Crystal record: Mg4Pb3S6Se (R3m)

Mg4Pb3S6Se was built from Cd4Zn3S6Se (R3m; itself made from CdS by substitution) by replacing Zn by Hg, then replacing Cd by Mg, then replacing Hg by Pb.

VASP relaxed the cell in HSE06, with PBE PAW potentials (Mg, S, Se, Pb_d), a 500 eV cutoff, Gaussian smearing of 0.02 eV, 25% exact exchange screened at 0.2 1/Å, and energies, forces and stresses corrected to twice the k-points along each axis by r2SCAN's change. A copy was also relaxed with r2SCAN (VASP).

Computing times, on virtual CPUs of a shared Intel Xeon server
Method | k-points | One run
HSE06 (VASP) | 3×3×3 | 6.8 min on 16 CPUs
r2SCAN (VASP) | 7×7×7 | 3.8 min on 12 CPUs
One run is the wall time to compute the 14-atom cell from scratch, at fixed geometry with those k-points, plus any analysis of its bands, orbitals and charges, which differs between methods. Semilocal runs correct the energies, forces and stresses of HSE06 (VASP) for a coarse k-mesh, and a single run's time leaves them out.

A machine-learned potential finds that this structure, once disturbed, distorts and gains at least 72 meV per atom. Spin-orbit coupling is left out of the properties listed below, though the crystal holds Pb. The formation energy's elemental references include the S8 molecule. The HSE06 k-mesh is coarse, which can put its gap about 0.1 eV off.

Property | HSE06 | r2SCAN
Band gap (eV) | 1.46 | 1.06
Formation energy (eV/atom) | −0.986 | −1.085
Volume per atom (Å³) | 27.87 | 27.75
Harmonic-mean electron mass (m_e) | n/a | 0.828

In HSE06 the gap is indirect. mBJ in the program VASP has no result, as it failed a test of convergence. The hybrid DD-RSH-CAM in the program VASP has no result, as it needs a permittivity, and no sound one was reached.

At 0 K, the machine-learned potential SevenNet-0 finds a vibration that is very soft or unstable.

Trigonal, R3m (No. 160, hexagonal axes), with a = 4.125 Å, c = 79.424 Å
S 3a (0, 0, 0.0403), 3a (0, 0, 0.7467), 3a (0, 0, 0.4530), 3a (0, 0, 0.8869), 3a (0, 0, 0.6096), 3a (0, 0, 0.3333)
Pb 3a (0, 0, 0.1371), 3a (0, 0, 0.5710), 3a (0, 0, 0.2941)
Se 3a (0, 0, 0.1777)
Mg 3a (0, 0, 0.0087), 3a (0, 0, 0.7151), 3a (0, 0, 0.4213), 3a (0, 0, 0.8552)